Relaxed structures: Al4P3Sb

Films of Al4P3Sb with (11-20) faces were cut to different thicknesses. Each has the bulk's composition, and bare surfaces. Indices refer to the conventional cell of the ordered crystal (R3m). On the cubic axes of the simpler crystal in which P and Sb aren't told apart, (11-20) is of the type {110}. The in-plane lattice was held at the bulk's, and all atoms relaxed.

The (11-20) surface of Al4P3Sb (R3m), 4.0 Å film, relaxed in PBEsol:
16
Lattice="13.2716 0 0 -1.1927 6.787 0 0 0 14.9893" pbc="T T F"
Sb 3.128 6.616 5.939
P 0.64 1.578 6.417
P 10.371 3.166 6.43
P 6.826 4.784 6.413
Al 5.453 6.492 7.223
Al 2.809 1.542 7.282
Al 12.527 3.229 7.305
Al 8.985 4.831 7.278
Al 9.582 1.438 7.711
Al 2.212 4.935 7.707
Al 11.931 6.623 7.684
Al 6.05 3.098 7.766
P 7.422 1.39 8.576
P 0.044 4.972 8.572
P 9.775 6.56 8.559
Sb 3.725 3.222 9.05

The (11-20) surface of Al4P3Sb (R3m), 6.0 Å film, relaxed in PBEsol:
24
Lattice="13.2716 0 0 -1.1927 6.787 0 0 0 16.9785" pbc="T T F"
Sb 3.045 6.277 6
P 0.449 1.274 6.39
P 10.266 2.983 6.402
P 6.8 4.689 6.374
Al 2.726 1.477 6.788
Al 5.53 6.573 6.921
Al 12.511 3.183 6.969
Al 9.038 4.887 6.957
Al 0.017 0.202 8.489
P 7.414 1.442 8.489
Al 9.787 1.893 8.489
Sb 3.74 3.208 8.489
Al 6.387 3.649 8.489
P -0.008 4.862 8.489
Al 2.329 5.445 8.489
P 9.744 6.544 8.489
Al 12.511 3.183 10.009
Al 9.038 4.887 10.021
Al 5.53 6.573 10.057
Al 2.726 1.477 10.19
P 0.449 1.274 10.589
P 10.266 2.983 10.577
P 6.8 4.689 10.604
Sb 3.045 6.277 10.979

The (11-20) surface of Al4P3Sb (R3m), 8.0 Å film, relaxed in PBEsol:
32
Lattice="13.2716 0 0 -1.1927 6.787 0 0 0 18.9678" pbc="T T F"
Sb 3.059 6.302 5.814
P 0.441 1.267 6.418
P 10.257 2.988 6.416
P 6.802 4.689 6.438
Al 2.736 1.396 6.832
Al 5.449 6.512 7.021
Al 12.475 3.135 7.09
Al 9.02 4.842 7.122
Al 2.292 5.293 8.171
Al 0.014 0.136 8.441
Al 9.747 1.806 8.391
Al 6.309 3.529 8.424
P 7.398 1.377 8.525
P -0.022 4.813 8.524
Sb 3.684 3.105 8.555
P 9.738 6.501 8.604
P 0.574 1.42 10.444
P 10.334 3.108 10.364
P 6.802 4.77 10.443
Sb 3.088 6.499 10.413
Al 6.906 0.135 10.544
Al -0.582 3.53 10.527
Al 9.151 5.199 10.577
Al 2.888 1.899 10.797
Al 9.616 1.448 11.845
Al 6.045 3.118 11.947
Al 11.878 6.528 11.878
Al 2.14 4.79 12.135
P 7.398 1.295 12.529
P -0.155 4.66 12.55
P 9.661 6.382 12.552
Sb 3.655 2.908 13.154

The (11-20) surface of Al4P3Sb (R3m), 9.9 Å film, relaxed in PBEsol:
40
Lattice="13.2716 0 0 -1.1927 6.787 0 0 0 20.957" pbc="T T F"
Sb 3.054 6.223 5.835
P 0.403 1.223 6.426
P 10.237 2.956 6.475
P 6.789 4.672 6.454
Al 2.711 1.351 6.717
Al 5.446 6.5 7.021
Al 12.465 3.105 7.093
Al 9.004 4.83 7.112
Al 2.288 5.265 8.226
Sb 3.698 3.083 8.352
Al -0.008 0.118 8.474
P 7.396 1.379 8.525
Al 9.747 1.806 8.482
Al 6.309 3.526 8.461
P -0.035 4.799 8.52
P 9.731 6.498 8.57
Al 6.89 0.1 10.479
P 0.505 1.354 10.479
Al 2.828 1.818 10.479
P 10.31 3.05 10.479
Al -0.589 3.503 10.479
P 6.811 4.738 10.479
Al 9.163 5.176 10.479
Sb 3.071 6.422 10.479
P 7.396 1.379 12.432
P -0.035 4.799 12.437
P 9.731 6.498 12.387
Al -0.008 0.118 12.483
Al 9.747 1.806 12.475
Al 6.309 3.526 12.496
Sb 3.698 3.083 12.605
Al 2.288 5.265 12.731
Al 9.004 4.83 13.845
Al 12.465 3.105 13.864
Al 5.446 6.5 13.936
Al 2.711 1.351 14.24
P 0.403 1.223 14.531
P 10.237 2.956 14.482
P 6.789 4.672 14.503
Sb 3.054 6.223 15.122
